Crystal record: NaScAs4 (Pm)

NaScAs4 was built from NaScSb4 (Pm; itself made from CaSb2 by substitution) by replacing Sb by As.

PBE: plane-wave DFT (VASP), gave the structure
PET-OMat-S: machine-learned potential, relaxed for itself
SCAN: meta-GGA DFT (VASP), at the PBE geometry

Computing times, on virtual CPUs of a shared server
Method | k-points | One run
PBE (VASP) | 9×9×4 | 2.5 min on 1 CPU
SCAN (VASP) | 9×9×4 | 4.1 min on 2 CPUs
PET-OMat-S | n/a | under 1 s on 1 CPU
One run is the wall time to compute the 6-atom cell from scratch, at fixed geometry with those k-points, plus any analysis of its bands, orbitals and charges, which differs between methods.

The density of states is a broadened average over interpolated bands, and can be 20% or more from the value at the Fermi level itself.

The crystal is monoclinic (Pm). Its primitive cell in fractional coordinates:
a, b, c = 4.193, 3.667, 9.156 Å; α, β, γ = 90°, 110.69°, 90°
Na 0.9024 0.5 0.2669
Sc 0.0779 0 0.7201
As 0.777 0 0.9544
As 0.2076 0.5 0.9902
As 0.5122 0 0.4385
As 0.523 0.5 0.6299

Formation energy (eV/atom): PBE gives −0.514, PET-OMat-S gives −0.517
Volume per atom (Å³): PBE gives 21.95, PET-OMat-S gives 21.58
Bulk modulus (GPa): PET-OMat-S gives 42
Density of states within 0.4 eV of E_F (states/eV per atom): PBE gives 0.14, SCAN gives 0.09

It has no band gap in PBE, and the states at the Fermi level are mainly As p and Sc d.

At 0 K, PET-OMat-S finds no imaginary vibration in a supercell of 24 atoms.